Relaxed structures: TiMnGa4

In TiMnGa4, one Ti atom in 4 was replaced by V, Nb or Hf. All runs used one cell of 24 atoms, in which the atoms and the lattice relaxed.

TiMnGa4 (P4/mmm), relaxed in r2SCAN:
{"group": "P4/mmm", "cell": {"a": 4.374, "c": 5.327}, "sites": [["Ga", "4i", 0, 0.5, 0.2639], ["Mn", "1b", 0, 0, 0.5], ["Ti", "1a", 0, 0, 0]]}

TiMnGa4 (P4/mmm), relaxed in PBEsol:
{"group": "P4/mmm", "cell": {"a": 4.344, "c": 5.318}, "sites": [["Ga", "4i", 0, 0.5, 0.2638], ["Mn", "1b", 0, 0, 0.5], ["Ti", "1a", 0, 0, 0]]}

TiMnGa4 (P4/mmm), relaxed in r2SCAN+rVV10:
{"group": "P4/mmm", "cell": {"a": 4.355, "c": 5.321}, "sites": [["Ga", "4i", 0, 0.5, 0.264], ["Mn", "1b", 0, 0, 0.5], ["Ti", "1a", 0, 0, 0]]}

TiMnGa4 (P4/mmm), relaxed in HSE06:
{"group": "P4/mmm", "cell": {"a": 4.378, "c": 5.325}, "sites": [["Ga", "4i", 0, 0.5, 0.2625], ["Mn", "1b", 0, 0, 0.5], ["Ti", "1a", 0, 0, 0]]}

TiMnGa4 (P4/mmm), relaxed in HISS:
{"group": "P4/mmm", "cell": {"a": 4.369, "c": 5.294}, "sites": [["Ga", "4i", 0, 0.5, 0.2608], ["Mn", "1b", 0, 0, 0.5], ["Ti", "1a", 0, 0, 0]]}

V substituting for Ti in TiMnGa4 (P4/mmm), 1 in 4, spin-polarized, relaxed in r2SCAN (doubtful):
{"group": "I4/mmm", "cell": {"a": 8.851, "c": 10.792}, "sites": [["Ga", "16n", 0, 0.2481, 0.1274], ["Ga", "16n", 0, 0.2494, 0.3695], ["Mn", "4d", 0, 0.5, 0.25], ["Mn", "4e", 0, 0, 0.2492], ["Ti", "2b", 0, 0, 0.5], ["Ti", "4c", 0, 0.5, 0], ["V", "2a", 0, 0, 0]]}

V substituting for Ti in TiMnGa4 (P4/mmm), 1 in 4, spin-polarized, relaxed in PBEsol:
{"group": "I4/mmm", "cell": {"a": 8.675, "c": 10.54}, "sites": [["Ga", "16n", 0, 0.2474, 0.1288], ["Ga", "16n", 0, 0.2496, 0.3677], ["Mn", "4d", 0, 0.5, 0.25], ["Mn", "4e", 0, 0, 0.2474], ["Ti", "2b", 0, 0, 0.5], ["Ti", "4c", 0, 0.5, 0], ["V", "2a", 0, 0, 0]]}

V substituting for Ti in TiMnGa4 (P4/mmm), 1 in 4, spin-polarized, relaxed in r2SCAN+rVV10 (doubtful):
{"group": "I4/mmm", "cell": {"a": 8.801, "c": 10.761}, "sites": [["Ga", "16n", 0, 0.2481, 0.1276], ["Ga", "16n", 0, 0.2494, 0.3692], ["Mn", "4d", 0, 0.5, 0.25], ["Mn", "4e", 0, 0, 0.249], ["Ti", "2b", 0, 0, 0.5], ["Ti", "4c", 0, 0.5, 0], ["V", "2a", 0, 0, 0]]}

Nb substituting for Ti in TiMnGa4 (P4/mmm), 1 in 4, relaxed in r2SCAN:
{"group": "I4/mmm", "cell": {"a": 8.772, "c": 10.689}, "sites": [["Ga", "16n", 0, 0.2498, 0.3694], ["Ga", "16n", 0, 0.252, 0.1338], ["Mn", "4d", 0, 0.5, 0.25], ["Mn", "4e", 0, 0, 0.2514], ["Nb", "2a", 0, 0, 0], ["Ti", "2b", 0, 0, 0.5], ["Ti", "4c", 0, 0.5, 0]]}

Nb substituting for Ti in TiMnGa4 (P4/mmm), 1 in 4, relaxed in PBEsol:
{"group": "I4/mmm", "cell": {"a": 8.713, "c": 10.667}, "sites": [["Ga", "16n", 0, 0.2498, 0.3694], ["Ga", "16n", 0, 0.2521, 0.1337], ["Mn", "4d", 0, 0.5, 0.25], ["Mn", "4e", 0, 0, 0.2513], ["Nb", "2a", 0, 0, 0], ["Ti", "2b", 0, 0, 0.5], ["Ti", "4c", 0, 0.5, 0]]}

Nb substituting for Ti in TiMnGa4 (P4/mmm), 1 in 4, relaxed in r2SCAN+rVV10:
{"group": "I4/mmm", "cell": {"a": 8.734, "c": 10.675}, "sites": [["Ga", "16n", 0, 0.2498, 0.3694], ["Ga", "16n", 0, 0.252, 0.1339], ["Mn", "4d", 0, 0.5, 0.25], ["Mn", "4e", 0, 0, 0.2513], ["Nb", "2a", 0, 0, 0], ["Ti", "2b", 0, 0, 0.5], ["Ti", "4c", 0, 0.5, 0]]}

Nb substituting for Ti in TiMnGa4 (P4/mmm), 1 in 4, relaxed in HSE06:
{"group": "I4/mmm", "cell": {"a": 8.789, "c": 10.67}, "sites": [["Ga", "16n", 0, 0.2497, 0.3703], ["Ga", "16n", 0, 0.2518, 0.1327], ["Mn", "4d", 0, 0.5, 0.25], ["Mn", "4e", 0, 0, 0.2511], ["Nb", "2a", 0, 0, 0], ["Ti", "2b", 0, 0, 0.5], ["Ti", "4c", 0, 0.5, 0]]}

Nb substituting for Ti in TiMnGa4 (P4/mmm), 1 in 4, relaxed in HISS:
{"group": "I4/mmm", "cell": {"a": 8.768, "c": 10.61}, "sites": [["Ga", "16n", 0, 0.25, 0.3712], ["Ga", "16n", 0, 0.2519, 0.1322], ["Mn", "4d", 0, 0.5, 0.25], ["Mn", "4e", 0, 0, 0.2517], ["Nb", "2a", 0, 0, 0], ["Ti", "2b", 0, 0, 0.5], ["Ti", "4c", 0, 0.5, 0]]}

Hf substituting for Ti in TiMnGa4 (P4/mmm), 1 in 4, relaxed in r2SCAN:
{"group": "I4/mmm", "cell": {"a": 8.781, "c": 10.788}, "sites": [["Ga", "16n", 0, 0.2502, 0.3698], ["Ga", "16n", 0, 0.2546, 0.1369], ["Hf", "2a", 0, 0, 0], ["Mn", "4d", 0, 0.5, 0.25], ["Mn", "4e", 0, 0, 0.2537], ["Ti", "2b", 0, 0, 0.5], ["Ti", "4c", 0, 0.5, 0]]}

Hf substituting for Ti in TiMnGa4 (P4/mmm), 1 in 4, relaxed in PBEsol:
{"group": "I4/mmm", "cell": {"a": 8.723, "c": 10.763}, "sites": [["Ga", "16n", 0, 0.2502, 0.3698], ["Ga", "16n", 0, 0.2546, 0.1368], ["Hf", "2a", 0, 0, 0], ["Mn", "4d", 0, 0.5, 0.25], ["Mn", "4e", 0, 0, 0.2536], ["Ti", "2b", 0, 0, 0.5], ["Ti", "4c", 0, 0.5, 0]]}

Hf substituting for Ti in TiMnGa4 (P4/mmm), 1 in 4, relaxed in r2SCAN+rVV10:
{"group": "I4/mmm", "cell": {"a": 8.742, "c": 10.775}, "sites": [["Ga", "16n", 0, 0.2502, 0.3697], ["Ga", "16n", 0, 0.2545, 0.137], ["Hf", "2a", 0, 0, 0], ["Mn", "4d", 0, 0.5, 0.25], ["Mn", "4e", 0, 0, 0.2538], ["Ti", "2b", 0, 0, 0.5], ["Ti", "4c", 0, 0.5, 0]]}

Hf substituting for Ti in TiMnGa4 (P4/mmm), 1 in 4, relaxed in HSE06:
{"group": "I4/mmm", "cell": {"a": 8.797, "c": 10.784}, "sites": [["Ga", "16n", 0, 0.2502, 0.3706], ["Ga", "16n", 0, 0.255, 0.1362], ["Hf", "2a", 0, 0, 0], ["Mn", "4d", 0, 0.5, 0.25], ["Mn", "4e", 0, 0, 0.2539], ["Ti", "2b", 0, 0, 0.5], ["Ti", "4c", 0, 0.5, 0]]}

Hf substituting for Ti in TiMnGa4 (P4/mmm), 1 in 4, relaxed in HISS:
{"group": "I4/mmm", "cell": {"a": 8.781, "c": 10.721}, "sites": [["Ga", "16n", 0, 0.2503, 0.3715], ["Ga", "16n", 0, 0.2551, 0.1355], ["Hf", "2a", 0, 0, 0], ["Mn", "4d", 0, 0.5, 0.25], ["Mn", "4e", 0, 0, 0.2543], ["Ti", "2b", 0, 0, 0.5], ["Ti", "4c", 0, 0.5, 0]]}
